Relaxed structures: Fe6Pt3PdNi2

The amount of Co in Fe6Pt3PdNi2 was varied, by putting it in place of one Fe atom (site 1 of 3) in cells of 24 and 12 atoms. In each cell the atoms and the lattice relaxed.

Co substituting for Fe (site 1 of 3) in Fe6Pt3PdNi2 (P4/mmm), 8.33% Co, spin-polarized, relaxed in PBEsol (our DFT code):
24
Lattice="-2.6312 2.6312 0 -2.6312 -2.6312 0 2.6312 0 21.7191" pbc="T T T"
Fe -2.631 0 1.878
Fe 0 0 1.878
Pt -1.316 -1.316 3.772
Pt -1.316 1.316 3.772
Fe -2.631 0 5.668
Fe 0 0 5.668
Ni -1.316 -1.316 7.322
Ni -1.316 1.316 7.322
Fe -2.631 0 8.973
Fe 0 0 8.973
Pt -1.316 -1.316 10.87
Pt -1.316 1.316 10.87
Fe -2.631 0 12.76
Fe 0 0 12.762
Ni -1.316 -1.316 14.422
Ni -1.316 1.316 14.422
Fe -2.631 0 16.046
Co 0 0 16.054
Pt -1.316 -1.316 17.927
Pt -1.316 1.316 17.927
Fe -2.631 0 19.821
Fe 0 0 19.825
Pd -1.316 -1.316 21.708
Pd -1.316 1.316 21.708

Co substituting for Fe (site 1 of 3) in Fe6Pt3PdNi2 (P4/mmm), 16.7% Co, spin-polarized, relaxed in PBEsol (our DFT code):
12
Lattice="2.6299 0 0 0 2.6299 0 0 0 21.6889" pbc="T T T"
Fe 0 0 1.867
Pt 1.315 1.315 3.76
Fe 0 0 5.659
Ni 1.315 1.315 7.313
Fe 0 0 8.965
Pt 1.315 1.315 10.866
Fe 0 0 12.756
Ni 1.315 1.315 14.428
Co 0 0 16.029
Pt 1.315 1.315 17.883
Fe 0 0 19.786
Pd 1.315 1.315 21.668

Co substituting for Fe (site 1 of 3) in Fe6Pt3PdNi2 (P4/mmm), 16.7% Co, spin-polarized, relaxed in LDA (SIESTA):
12
Lattice="2.6016 0 0 0 2.6016 0 0 0 21.455" pbc="T T T"
Fe 0 0 1.843
Pt 1.301 1.301 3.721
Fe 0 0 5.608
Ni 1.301 1.301 7.236
Fe 0 0 8.863
Pt 1.301 1.301 10.752
Fe 0 0 12.629
Ni 1.301 1.301 14.27
Co 0 0 15.843
Pt 1.301 1.301 17.687
Fe 0 0 19.573
Pd 1.301 1.301 21.433
